Crystal record: La3Mn2O7 (I4/mmm)

This crystal was built from La3Ni2O7 (I4/mmm) by replacing Ni by Pd, then replacing Pd by Mn.

We optimised the atoms and lattice with plane-wave r2SCAN in our DFT code, keeping the symmetry. We then ran the hybrid HSE06 (our DFT code) on the result.

Computing times, on virtual CPUs of a shared AMD EPYC server
Method | k-points | One run
r2SCAN (our DFT code) | 7×7×7 | 2 min on 1 CPU
r2SCAN (VASP) | 7×7×7 | not given
mBEEF (VASP) | 7×7×7 | not given
r2SCAN (our DFT code, second run) | 7×7×7 | 81 s on 1 CPU
HSE06 (our DFT code) | 7×7×7 | 3.2 min on 16 CPUs
PBEsol+DMFT (w2dynamics) | 10×10×10 | not given
One run is the wall time to compute the 12-atom cell from scratch, at fixed geometry with those k-points, plus any analysis of its bands, orbitals and charges, which differs between methods. DMFT's k-points and times are for primitive cells, which can have fewer atoms, and one run covers its bands and all the iterations of its loop.

A machine-learned potential finds that this structure, once disturbed, distorts and gains at least 77 meV per atom. r2SCAN tends to overstate a metal's moments. The formation energy's elemental references include antiferromagnetic fcc Mn. HSE06 tends to make a metal's bands too wide and its moments too large, so a GGA is often nearer to measurement. The density of states is a broadened average over interpolated bands, and can be 20% or more from the value at the Fermi level itself. Bulk La3Mn2O7 was computed with parallel spins. At its relaxed geometry under PBEsol, the lower of two antiparallel starts ends within 15 meV per magnetic atom, so the true order is left open. That test may not hold for r2SCAN, which finds much larger moments.

The crystal is tetragonal (I4/mmm). Its primitive cell in POSCAR format:
La3Mn2O7
1.0
0 -3.8964 0
-3.8964 0 0
1.9482 -1.9482 -10.4486
O Mn La
7 2 3
Direct
0.5 0.5 0
0.2924 0.7076 0.4152
0.7076 0.2924 0.5848
0.5991 0.9009 0.8018
0.4009 0.0991 0.1982
0.0991 0.4009 0.8018
0.9009 0.5991 0.1982
0.4021 0.5979 0.1958
0.5979 0.4021 0.8042
0 0 0
0.1815 0.8185 0.6369
0.8185 0.1815 0.3631

Method | Formation energy (eV/atom) | Spin moment per atom (μB) | Volume per atom (Å³) | Density of states within 0.4 eV of E_F (states/eV per atom)
r2SCAN | −3.045 | 0.74 | 13.22 | 0.16
HSE06 | n/a | 0.75 | n/a | 0.07

It has no band gap in r2SCAN, and the states at the Fermi level are mainly Mn d and O p. It has none in HSE06 either. mBEEF in the program VASP disagrees on the density of states within 0.4 eV of E_F, giving 0.37 states/eV per atom. PBEsol in our DFT code disagrees on the density of states within 0.4 eV of E_F, giving 0.31 states/eV per atom. Dynamical mean-field theory (PBEsol+DMFT in w2dynamics; U = 6.8 eV and J = 0.76 eV on Mn d; a static U of 8 eV on O p; no 4f states) describes the paramagnet at 600 K. Such results depend on U and J, and some true Mott insulators stay metals. The paramagnet is a metal whose carriers scatter strongly off the large moments of Mn, so no mass enhancement is given. It has unscreened d moments of up to 4.3 μB.

At 0 K, PBEsol in our DFT code finds no imaginary vibration at the zone centre, though the machine-learned potential CHGNet 0.3.0 finds it unstable against strain.